Relaxed structures: Ta4Ru

Films of Ta4Ru with (100) faces were cut to different thicknesses. Each has the bulk's composition, and bare surfaces. Indices refer to the conventional cell of the ordered crystal (I4/m). On the cubic axes of the simpler crystal in which Ru and Ta aren't told apart, (100) is of the type {210}. The in-plane lattice was held at the bulk's, and all atoms relaxed.

Ta4Ru (I4/m), relaxed in r2SCAN+D3(BJ):
{"group": "I4/m", "cell": {"a": 7.256, "c": 3.191}, "sites": [["Ru", "2a", 0, 0, 0], ["Ta", "8h", 0.0959, 0.7056, 0.5]]}

The (100) surface of Ta4Ru (I4/m), 3.6 Å film, relaxed in r2SCAN:
5
Lattice="3.2008 0 0 0 7.2911 0 0 0 15.9645" pbc="T T F"
Ta 1.6 1.045 6.864
Ta 0 5.817 7.09
Ru 1.6 3.646 7.982
Ta 0 1.475 8.874
Ta 1.6 6.246 9.101

The (100) surface of Ta4Ru (I4/m), 3.6 Å film, relaxed in PBEsol:
5
Lattice="3.1967 0 0 0 7.2277 0 0 0 15.9645" pbc="T T F"
Ta 1.598 0.988 6.856
Ta 0 5.749 7.119
Ru 1.598 3.614 7.982
Ta 0 1.479 8.845
Ta 1.598 6.239 9.109

The (100) surface of Ta4Ru (I4/m), 3.6 Å film, relaxed in r2SCAN+D3(BJ):
5
Lattice="3.1906 0 0 0 7.2562 0 0 0 15.9645" pbc="T T F"
Ta 1.595 1.062 6.867
Ta 0 5.802 7.073
Ru 1.595 3.628 7.982
Ta 0 1.454 8.891
Ta 1.595 6.195 9.097

The (100) surface of Ta4Ru (I4/m), 7.2 Å film, relaxed in r2SCAN:
10
Lattice="3.2008 0 0 0 7.2911 0 0 0 19.5784" pbc="T T F"
Ta 1.6 0.603 6.64
Ta 0 5.733 7.288
Ru 1.6 3.712 8.102
Ta 0 1.513 8.606
Ta 1.6 6.607 9.49
Ta 0 4.33 10.089
Ta 1.6 2.132 10.973
Ru 0 7.224 11.477
Ta 1.6 5.203 12.29
Ta 0 3.042 12.938

The (100) surface of Ta4Ru (I4/m), 7.2 Å film, relaxed in PBEsol:
10
Lattice="3.1967 0 0 0 7.2277 0 0 0 19.5784" pbc="T T F"
Ta 1.598 0.612 6.668
Ta 0 5.69 7.302
Ru 1.598 3.679 8.105
Ta 0 1.491 8.624
Ta 1.598 6.543 9.485
Ta 0 4.299 10.093
Ta 1.598 2.123 10.955
Ru 0 7.163 11.473
Ta 1.598 5.151 12.276
Ta 0 3.002 12.911

The (100) surface of Ta4Ru (I4/m), 7.2 Å film, relaxed in r2SCAN+D3(BJ):
10
Lattice="3.1906 0 0 0 7.2562 0 0 0 19.5784" pbc="T T F"
Ta 1.595 0.613 6.635
Ta 0 5.704 7.284
Ru 1.595 3.693 8.098
Ta 0 1.506 8.607
Ta 1.595 6.573 9.487
Ta 0 4.311 10.092
Ta 1.595 2.122 10.971
Ru 0 7.191 11.48
Ta 1.595 5.18 12.295
Ta 0 3.015 12.943

The (100) surface of Ta4Ru (I4/m), 10.8 Å film, relaxed in r2SCAN:
15
Lattice="3.2008 0 0 0 7.2911 0 0 0 23.1922" pbc="T T F"
Ta 1.6 0.632 6.625
Ta 0 5.745 7.279
Ru 1.6 3.71 8.077
Ta 0 1.499 8.603
Ta 1.6 6.609 9.448
Ta 0 4.35 10.073
Ta 1.6 2.13 10.904
Ru 0 0 11.596
Ta 1.6 5.161 12.288
Ta 0 2.941 13.119
Ta 1.6 0.682 13.744
Ta 0 5.792 14.589
Ru 1.6 3.581 15.116
Ta 0 1.546 15.913
Ta 1.6 6.659 16.567

The (100) surface of Ta4Ru (I4/m), 10.8 Å film, relaxed in PBEsol:
15
Lattice="3.1967 0 0 0 7.2277 0 0 0 23.1922" pbc="T T F"
Ta 1.598 0.629 6.662
Ta 0 5.697 7.309
Ru 1.598 3.676 8.102
Ta 0 1.482 8.632
Ta 1.598 6.547 9.462
Ta 0 4.319 10.095
Ta 1.598 2.119 10.903
Ru 0 0 11.596
Ta 1.598 5.109 12.289
Ta 0 2.908 13.097
Ta 1.598 0.68 13.73
Ta 0 5.746 14.56
Ru 1.598 3.552 15.09
Ta 0 1.53 15.883
Ta 1.598 6.599 16.53

The (100) surface of Ta4Ru (I4/m), 10.8 Å film, relaxed in r2SCAN+D3(BJ):
15
Lattice="3.1906 0 0 0 7.2562 0 0 0 23.1922" pbc="T T F"
Ta 1.595 0.64 6.629
Ta 0 5.716 7.28
Ru 1.595 3.688 8.078
Ta 0 1.492 8.612
Ta 1.595 6.577 9.451
Ta 0 4.331 10.077
Ta 1.595 2.122 10.906
Ru 0 0 11.596
Ta 1.595 5.134 12.287
Ta 0 2.925 13.115
Ta 1.595 0.68 13.742
Ta 0 5.764 14.58
Ru 1.595 3.568 15.115
Ta 0 1.541 15.913
Ta 1.595 6.616 16.563
